TlRbLi2Se2 (P4mm)

TlRbLi2Se2 was built from CsRbLi2Te2 (P4mm) by replacing Cs by Tl, then replacing Te by Se.

The geometry is from PBEsol (VASP, 520 eV cutoff) under symmetry constraints. Single-point runs followed with the hybrid HSE06 (VASP). Values from the machine-learned potential MACE-MPA-0 follow a separate relaxation.

Computing times, on virtual CPUs of a shared AMD EPYC server
Method | k-points | One run
PBEsol (VASP) | 6×6×4 | not given
r2SCAN-L (VASP) | 6×6×4 | not given
r2SCAN (GPAW) | 6×6×4 | 2.3 min on 2 CPUs
CAM-B3LYP (VASP) | 3×3×2 | not given
HSE06 (VASP) | 3×3×2 | not given
MACE-MPA-0 | n/a | under 1 s on 1 CPU
One run is the wall time to compute the 6-atom cell from scratch, at fixed geometry with those k-points, plus any analysis of its bands, orbitals and charges, which differs between methods.

Spin-orbit coupling is left out of the properties listed below, though the crystal holds Tl.

The crystal is tetragonal (P4mm). Its primitive cell in JSON:
{"lattice_angstrom": [[4.4269, 0.0, 0.0], [0.0, 4.4269, 0.0], [0.0, 0.0, 7.6123]], "species": ["Li", "Li", "Rb", "Se", "Se", "Tl"], "fractional": [[0.5, 0.0, 0.665], [0.0, 0.5, 0.665], [0.5, 0.5, 0.303], [0.0, 0.0, 0.5003], [0.5, 0.5, 0.8542], [0.0, 0.0, 0.9657]]}

Property | Method and value
Band gap (eV) | PBEsol gives 1.54, HSE06 gives 2.16
Formation energy (eV/atom) | PBEsol gives −0.994, MACE-MPA-0 gives −1.013
Volume per atom (Å³) | PBEsol gives 24.86, MACE-MPA-0 gives 26.66
Bulk modulus (GPa) | MACE-MPA-0 gives 20
Harmonic-mean electron mass (m_e) | PBEsol gives 0.611

In PBEsol the gap is indirect; the valence edge is mainly Se p and Tl s; the conduction edge is mainly Tl p and Se p. CAM-B3LYP typically makes a semiconductor's gap 2.5 eV too wide. The hybrid CAM-B3LYP in the program VASP disagrees on the band gap, giving 4.58 eV.

At 0 K, MACE-MPA-0 finds no imaginary vibration in a supercell of 48 atoms.